Orthorhombic In3PSbAs from first principles

In3PSbAs was built from In3PAs2 (Pmm2; itself made from InAs by substitution) by replacing 50% of the As by Sb in an ordered pattern.

How was it computed?
Our DFT code relaxed the cell in r2SCAN, with our DFT code's soft PAW datasets, plane waves to 500 eV, Gaussian smearing of 0.02 eV. That geometry also served for the hybrid HSE06+D4 (our DFT code). A copy was also relaxed with PBEsol (our DFT code).

Computing times, on virtual CPUs of a shared Intel Xeon (Granite Rapids) server
Method | k-points | One run
r2SCAN (our DFT code) | 6×2×5 | 3 min on 2 CPUs
r2SCAN (VASP) | 6×2×5 | not given
PBEsol (our DFT code) | 6×2×5 | 3.1 min on 1 CPU
r2SCAN+D3(BJ) (our DFT code) | 6×2×5 | 2 min on 1 CPU
HSE06+D4 (our DFT code) | 4×1×3 | 8.6 min on 1 CPU
One run is the wall time to compute the 12-atom cell from scratch, at fixed geometry with those k-points, plus any analysis of its bands, orbitals and charges, which differs between methods.

The formation energy's elemental references include orthorhombic P.

Where are the atoms?
data_In3PSbAs
_symmetry_space_group_name_H-M 'Pmm2'
_symmetry_Int_Tables_number 25
_cell_length_a 4.377
_cell_length_b 13.137
_cell_length_c 6.174
_cell_angle_alpha 90
_cell_angle_beta 90
_cell_angle_gamma 90
loop_
_atom_site_label
_atom_site_fract_x
_atom_site_fract_y
_atom_site_fract_z
P1 0 0.3339 0.999
As1 0.5 0.1712 0.4993
Sb1 0 0 0.0032
Sb2 0.5 0.5 0.5022
In1 0.5 0.3266 0.7705
In2 0 0.1799 0.2559
In3 0.5 0 0.7235
In4 0 0.5 0.2219

What does the calculation predict?
Band gap (eV): r2SCAN gives 0.08, HSE06+D4 gives 0.37, PBEsol gives 0.00
Formation energy (eV/atom): r2SCAN gives −0.311, PBEsol gives −0.136
Volume per atom (Å³): r2SCAN gives 29.58, PBEsol gives 29.19

The r2SCAN gap is so narrow that the bands may be crossed or inverted.

What is known of its stability?
At 0 K, the machine-learned potential SevenNet-l3i5 finds no imaginary vibration in a supercell of 48 atoms. Its r2SCAN energy of mixing from In3PAs2 and In3PSb2 in the Pmm2 structure is +4 meV/atom.